Computed properties of Hf2Sn2PtSe10 (Cm)

The starting structure is that of SnSe2 (P-3m1), with 1/5 of the Sn replaced by Pt and 2/5 of the Sn replaced by Hf in one ordered arrangement.

Method
r2SCAN+rVV10: meta-GGA DFT (our DFT code), gave the structure
HSE06: hybrid DFT (our DFT code), at the r2SCAN+rVV10 geometry
rVV10: plane-wave DFT (our DFT code), relaxed for itself

Computing times, on virtual CPUs of a shared AMD EPYC server
Method | k-points | One run
r2SCAN+rVV10 (our DFT code) | 7×3×7 | 2.1 min on 4 CPUs
r2SCAN+rVV10 (VASP) | 7×3×7 | not given
rVV10 (our DFT code) | 7×3×7 | 2.8 min on 2 CPUs
r2SCAN (our DFT code) | 7×3×7 | 94 s on 2 CPUs
HSE06 (our DFT code) | 4×2×4 | 2.3 min on 4 CPUs
HISS+SOC (our DFT code) | 4×2×4 | 5.7 min on 16 CPUs
One run is the wall time to compute the 15-atom cell from scratch, at fixed geometry with those k-points, plus any analysis of its bands, orbitals and charges, which differs between methods.

Spin-orbit coupling is left out of the properties listed below, though the crystal holds Pt.

Structure
The crystal is monoclinic (Cm). Its primitive cell in POSCAR format:
Hf2Sn2PtSe10
1.0
0 3.7715 0
-1.9915 0 8.5797
11.6734 -1.8858 0.0087
Se Sn Hf Pt
10 2 2 1
Direct
0.3175 0.6212 0.635
0.8849 0.9771 0.7697
0.713 0.8213 0.4261
0.2874 0.1829 0.5748
0.1056 0.0213 0.2111
0.6871 0.3742 0.3743
0.5181 0.2085 0.0361
0.0801 0.5722 0.1602
0.9205 0.4177 0.841
0.4818 0.8121 0.9637
0.199 0.5935 0.398
0.5962 0.7972 0.1924
0.4043 0.1917 0.8086
0.8069 0.4015 0.6139
0.9975 0.0075 0.995

Stability
At 0 K, rVV10 finds no imaginary vibration at the zone centre.

Properties
Property | r2SCAN+rVV10 | HSE06 | rVV10
Band gap (eV) | 0.97 | 1.34 | 0.44
Formation energy (eV/atom) | −0.864 | n/a | −0.683
Volume per atom (Å³) | 25.19 | n/a | 25.81
Bulk modulus (GPa) | n/a | n/a | 34
Harmonic-mean electron mass (m_e) | 0.937 | n/a | n/a

In r2SCAN+rVV10 the gap is indirect; the valence edge is mainly Se p; the conduction edge is mainly Se p and Hf d.